Relaxed structures: AgZrNO

Hydrostatic pressure was applied to AgZrNO. The atoms and the lattice relaxed at each pressure.

AgZrNO (P4/mmm), unstable to distortion according to a learned potential, relaxed in r2SCAN (VASP):
{"group": "P4/mmm", "cell": {"a": 3.339, "c": 4.415}, "sites": [["Ag", "1a", 0, 0, 0], ["N", "1b", 0, 0, 0.5], ["O", "1c", 0.5, 0.5, 0], ["Zr", "1d", 0.5, 0.5, 0.5]]}

AgZrNO (P4/mmm), unstable to distortion according to a learned potential, relaxed in PBEsol (VASP):
{"group": "P4/mmm", "cell": {"a": 3.315, "c": 4.381}, "sites": [["Ag", "1a", 0, 0, 0], ["N", "1b", 0, 0, 0.5], ["O", "1c", 0.5, 0.5, 0], ["Zr", "1d", 0.5, 0.5, 0.5]]}

AgZrNO (P4/mmm), unstable to distortion according to a learned potential, relaxed in r2SCAN-L (VASP):
{"group": "P4/mmm", "cell": {"a": 3.342, "c": 4.432}, "sites": [["Ag", "1a", 0, 0, 0], ["N", "1b", 0, 0, 0.5], ["O", "1c", 0.5, 0.5, 0], ["Zr", "1d", 0.5, 0.5, 0.5]]}

AgZrNO (P4/mmm), at 2.5 GPa, relaxed in r2SCAN (VASP):
{"group": "P4/mmm", "cell": {"a": 3.324, "c": 4.403}, "sites": [["Ag", "1a", 0, 0, 0], ["N", "1b", 0, 0, 0.5], ["O", "1c", 0.5, 0.5, 0], ["Zr", "1d", 0.5, 0.5, 0.5]]}

AgZrNO (P4/mmm), at 2.5 GPa, relaxed in PBEsol (VASP):
{"group": "P4/mmm", "cell": {"a": 3.3, "c": 4.37}, "sites": [["Ag", "1a", 0, 0, 0], ["N", "1b", 0, 0, 0.5], ["O", "1c", 0.5, 0.5, 0], ["Zr", "1d", 0.5, 0.5, 0.5]]}

AgZrNO (P4/mmm), at 2.5 GPa, relaxed in r2SCAN-L (VASP):
{"group": "P4/mmm", "cell": {"a": 3.326, "c": 4.42}, "sites": [["Ag", "1a", 0, 0, 0], ["N", "1b", 0, 0, 0.5], ["O", "1c", 0.5, 0.5, 0], ["Zr", "1d", 0.5, 0.5, 0.5]]}

AgZrNO (P4/mmm), at 5 GPa, relaxed in r2SCAN (VASP):
{"group": "P4/mmm", "cell": {"a": 3.309, "c": 4.392}, "sites": [["Ag", "1a", 0, 0, 0], ["N", "1b", 0, 0, 0.5], ["O", "1c", 0.5, 0.5, 0], ["Zr", "1d", 0.5, 0.5, 0.5]]}

AgZrNO (P4/mmm), at 5 GPa, relaxed in PBEsol (VASP):
{"group": "P4/mmm", "cell": {"a": 3.286, "c": 4.359}, "sites": [["Ag", "1a", 0, 0, 0], ["N", "1b", 0, 0, 0.5], ["O", "1c", 0.5, 0.5, 0], ["Zr", "1d", 0.5, 0.5, 0.5]]}

AgZrNO (P4/mmm), at 5 GPa, relaxed in r2SCAN-L (VASP):
{"group": "P4/mmm", "cell": {"a": 3.311, "c": 4.407}, "sites": [["Ag", "1a", 0, 0, 0], ["N", "1b", 0, 0, 0.5], ["O", "1c", 0.5, 0.5, 0], ["Zr", "1d", 0.5, 0.5, 0.5]]}

AgZrNO (P4/mmm), at 10 GPa, relaxed in r2SCAN (VASP):
{"group": "P4/mmm", "cell": {"a": 3.283, "c": 4.37}, "sites": [["Ag", "1a", 0, 0, 0], ["N", "1b", 0, 0, 0.5], ["O", "1c", 0.5, 0.5, 0], ["Zr", "1d", 0.5, 0.5, 0.5]]}

AgZrNO (P4/mmm), at 10 GPa, relaxed in PBEsol (VASP):
{"group": "P4/mmm", "cell": {"a": 3.26, "c": 4.337}, "sites": [["Ag", "1a", 0, 0, 0], ["N", "1b", 0, 0, 0.5], ["O", "1c", 0.5, 0.5, 0], ["Zr", "1d", 0.5, 0.5, 0.5]]}

AgZrNO (P4/mmm), at 10 GPa, relaxed in r2SCAN-L (VASP):
{"group": "P4/mmm", "cell": {"a": 3.284, "c": 4.385}, "sites": [["Ag", "1a", 0, 0, 0], ["N", "1b", 0, 0, 0.5], ["O", "1c", 0.5, 0.5, 0], ["Zr", "1d", 0.5, 0.5, 0.5]]}
